Relaxed structures: Eu2H3Cl

Biaxial strain was applied to Eu2H3Cl in the (0001) plane. Positive strain is tensile. The atoms and the rest of the lattice relaxed, so that the only stress is the imposed one.

Eu2H3Cl (P-3m1), spin-polarized, relaxed in PBEsol (our DFT code):
{"group": "P-3m1", "cell": {"a": 3.937, "c": 6.555}, "sites": [["Cl", "1b", 0, 0, 0.5], ["Eu", "2d", "1/3", "2/3", 0.2047], ["H", "1a", 0, 0, 0], ["H", "2d", "1/3", "2/3", 0.8478]]}

Eu2H3Cl (P-3m1), spin-polarized, relaxed in GAM (VASP):
{"group": "P-3m1", "cell": {"a": 4.163, "c": 7.034}, "sites": [["Cl", "1b", 0, 0, 0.5], ["Eu", "2d", "1/3", "2/3", 0.1997], ["H", "1a", 0, 0, 0], ["H", "2d", "1/3", "2/3", 0.8468]]}

Eu2H3Cl (P-3m1), spin-polarized, relaxed in r2SCAN (our DFT code):
{"group": "P-3m1", "cell": {"a": 4.021, "c": 6.755}, "sites": [["Cl", "1b", 0, 0, 0.5], ["Eu", "2d", "1/3", "2/3", 0.2008], ["H", "1a", 0, 0, 0], ["H", "2d", "1/3", "2/3", 0.8455]]}

Eu2H3Cl (P-3m1), spin-polarized, relaxed in HISS (our DFT code):
{"group": "P-3m1", "cell": {"a": 4.06, "c": 6.834}, "sites": [["Cl", "1b", 0, 0, 0.5], ["Eu", "2d", "1/3", "2/3", 0.2005], ["H", "1a", 0, 0, 0], ["H", "2d", "1/3", "2/3", 0.8442]]}

Eu2H3Cl (P-3m1), spin-polarized, relaxed in HSE06 (VASP):
{"group": "P-3m1", "cell": {"a": 4.041, "c": 6.813}, "sites": [["Cl", "1b", 0, 0, 0.5], ["Eu", "2d", "1/3", "2/3", 0.2004], ["H", "1a", 0, 0, 0], ["H", "2d", "1/3", "2/3", 0.8452]]}

Eu2H3Cl (P-3m1), +0.8% biaxial strain in the (0001) plane, spin-polarized, relaxed in PBEsol (our DFT code):
{"group": "P-3m1", "cell": {"a": 3.969, "c": 6.52}, "sites": [["Cl", "1b", 0, 0, 0.5], ["Eu", "2d", "1/3", "2/3", 0.205], ["H", "1a", 0, 0, 0], ["H", "2d", "1/3", "2/3", 0.8461]]}

Eu2H3Cl (P-3m1), +0.8% biaxial strain in the (0001) plane, spin-polarized, relaxed in GAM (VASP):
{"group": "P-3m1", "cell": {"a": 4.197, "c": 7.003}, "sites": [["Cl", "1b", 0, 0, 0.5], ["Eu", "2d", "1/3", "2/3", 0.1999], ["H", "1a", 0, 0, 0], ["H", "2d", "1/3", "2/3", 0.8461]]}

Eu2H3Cl (P-3m1), +0.8% biaxial strain in the (0001) plane, spin-polarized, relaxed in r2SCAN (our DFT code):
{"group": "P-3m1", "cell": {"a": 4.053, "c": 6.724}, "sites": [["Cl", "1b", 0, 0, 0.5], ["Eu", "2d", "1/3", "2/3", 0.2009], ["H", "1a", 0, 0, 0], ["H", "2d", "1/3", "2/3", 0.8444]]}

Eu2H3Cl (P-3m1), +0.8% biaxial strain in the (0001) plane, spin-polarized, relaxed in HISS (our DFT code):
{"group": "P-3m1", "cell": {"a": 4.093, "c": 6.806}, "sites": [["Cl", "1b", 0, 0, 0.5], ["Eu", "2d", "1/3", "2/3", 0.2007], ["H", "1a", 0, 0, 0], ["H", "2d", "1/3", "2/3", 0.8433]]}

Eu2H3Cl (P-3m1), +0.8% biaxial strain in the (0001) plane, spin-polarized, relaxed in HSE06 (VASP):
{"group": "P-3m1", "cell": {"a": 4.074, "c": 6.784}, "sites": [["Cl", "1b", 0, 0, 0.5], ["Eu", "2d", "1/3", "2/3", 0.2006], ["H", "1a", 0, 0, 0], ["H", "2d", "1/3", "2/3", 0.8441]]}

Eu2H3Cl (P-3m1), +1.6% biaxial strain in the (0001) plane, spin-polarized, relaxed in PBEsol (our DFT code):
{"group": "P-3m1", "cell": {"a": 4.0, "c": 6.486}, "sites": [["Cl", "1b", 0, 0, 0.5], ["Eu", "2d", "1/3", "2/3", 0.2051], ["H", "1a", 0, 0, 0], ["H", "2d", "1/3", "2/3", 0.8444]]}

Eu2H3Cl (P-3m1), +1.6% biaxial strain in the (0001) plane, spin-polarized, relaxed in GAM (VASP):
{"group": "P-3m1", "cell": {"a": 4.23, "c": 6.974}, "sites": [["Cl", "1b", 0, 0, 0.5], ["Eu", "2d", "1/3", "2/3", 0.2], ["H", "1a", 0, 0, 0], ["H", "2d", "1/3", "2/3", 0.8454]]}

Eu2H3Cl (P-3m1), +1.6% biaxial strain in the (0001) plane, spin-polarized, relaxed in r2SCAN (our DFT code):
{"group": "P-3m1", "cell": {"a": 4.085, "c": 6.694}, "sites": [["Cl", "1b", 0, 0, 0.5], ["Eu", "2d", "1/3", "2/3", 0.2012], ["H", "1a", 0, 0, 0], ["H", "2d", "1/3", "2/3", 0.8434]]}

Eu2H3Cl (P-3m1), +1.6% biaxial strain in the (0001) plane, spin-polarized, relaxed in HISS (our DFT code):
{"group": "P-3m1", "cell": {"a": 4.126, "c": 6.779}, "sites": [["Cl", "1b", 0, 0, 0.5], ["Eu", "2d", "1/3", "2/3", 0.2008], ["H", "1a", 0, 0, 0], ["H", "2d", "1/3", "2/3", 0.8425]]}

Eu2H3Cl (P-3m1), +1.6% biaxial strain in the (0001) plane, spin-polarized, relaxed in HSE06 (VASP):
{"group": "P-3m1", "cell": {"a": 4.106, "c": 6.755}, "sites": [["Cl", "1b", 0, 0, 0.5], ["Eu", "2d", "1/3", "2/3", 0.2007], ["H", "1a", 0, 0, 0], ["H", "2d", "1/3", "2/3", 0.8434]]}

Eu2H3Cl (P-3m1), +2.4% biaxial strain in the (0001) plane, spin-polarized, relaxed in PBEsol (our DFT code):
{"group": "P-3m1", "cell": {"a": 4.032, "c": 6.455}, "sites": [["Cl", "1b", 0, 0, 0.5], ["Eu", "2d", "1/3", "2/3", 0.2052], ["H", "1a", 0, 0, 0], ["H", "2d", "1/3", "2/3", 0.8428]]}

Eu2H3Cl (P-3m1), +2.4% biaxial strain in the (0001) plane, spin-polarized, relaxed in GAM (VASP):
{"group": "P-3m1", "cell": {"a": 4.263, "c": 6.946}, "sites": [["Cl", "1b", 0, 0, 0.5], ["Eu", "2d", "1/3", "2/3", 0.2002], ["H", "1a", 0, 0, 0], ["H", "2d", "1/3", "2/3", 0.8448]]}

Eu2H3Cl (P-3m1), +2.4% biaxial strain in the (0001) plane, spin-polarized, relaxed in r2SCAN (our DFT code):
{"group": "P-3m1", "cell": {"a": 4.118, "c": 6.665}, "sites": [["Cl", "1b", 0, 0, 0.5], ["Eu", "2d", "1/3", "2/3", 0.2014], ["H", "1a", 0, 0, 0], ["H", "2d", "1/3", "2/3", 0.8425]]}

Eu2H3Cl (P-3m1), +2.4% biaxial strain in the (0001) plane, spin-polarized, relaxed in HISS (our DFT code):
{"group": "P-3m1", "cell": {"a": 4.158, "c": 6.753}, "sites": [["Cl", "1b", 0, 0, 0.5], ["Eu", "2d", "1/3", "2/3", 0.2011], ["H", "1a", 0, 0, 0], ["H", "2d", "1/3", "2/3", 0.8417]]}

Eu2H3Cl (P-3m1), +2.4% biaxial strain in the (0001) plane, spin-polarized, relaxed in HSE06 (VASP):
{"group": "P-3m1", "cell": {"a": 4.139, "c": 6.727}, "sites": [["Cl", "1b", 0, 0, 0.5], ["Eu", "2d", "1/3", "2/3", 0.2009], ["H", "1a", 0, 0, 0], ["H", "2d", "1/3", "2/3", 0.8424]]}

Eu2H3Cl (P-3m1), +2.4% biaxial strain in the (0001) plane, other dimensions held, spin-polarized, relaxed in PBEsol (our DFT code):
{"group": "P-3m1", "cell": {"a": 4.032, "c": 6.555}, "sites": [["Cl", "1b", 0, 0, 0.5], ["Eu", "2d", "1/3", "2/3", 0.2036], ["H", "1a", 0, 0, 0], ["H", "2d", "1/3", "2/3", 0.8453]]}

Eu2H3Cl (P-3m1), +2.4% biaxial strain in the (0001) plane, other dimensions held, spin-polarized, relaxed in GAM (VASP):
{"group": "P-3m1", "cell": {"a": 4.263, "c": 7.033}, "sites": [["Cl", "1b", 0, 0, 0.5], ["Eu", "2d", "1/3", "2/3", 0.1995], ["H", "1a", 0, 0, 0], ["H", "2d", "1/3", "2/3", 0.8465]]}

Eu2H3Cl (P-3m1), +2.4% biaxial strain in the (0001) plane, other dimensions held, spin-polarized, relaxed in r2SCAN (our DFT code):
{"group": "P-3m1", "cell": {"a": 4.118, "c": 6.754}, "sites": [["Cl", "1b", 0, 0, 0.5], ["Eu", "2d", "1/3", "2/3", 0.2002], ["H", "1a", 0, 0, 0], ["H", "2d", "1/3", "2/3", 0.8442]]}

Eu2H3Cl (P-3m1), +2.4% biaxial strain in the (0001) plane, other dimensions held, spin-polarized, relaxed in HISS (our DFT code):
{"group": "P-3m1", "cell": {"a": 4.158, "c": 6.834}, "sites": [["Cl", "1b", 0, 0, 0.5], ["Eu", "2d", "1/3", "2/3", 0.2001], ["H", "1a", 0, 0, 0], ["H", "2d", "1/3", "2/3", 0.8433]]}

Eu2H3Cl (P-3m1), +2.4% biaxial strain in the (0001) plane, other dimensions held, spin-polarized, relaxed in HSE06 (VASP):
{"group": "P-3m1", "cell": {"a": 4.139, "c": 6.812}, "sites": [["Cl", "1b", 0, 0, 0.5], ["Eu", "2d", "1/3", "2/3", 0.1999], ["H", "1a", 0, 0, 0], ["H", "2d", "1/3", "2/3", 0.844]]}
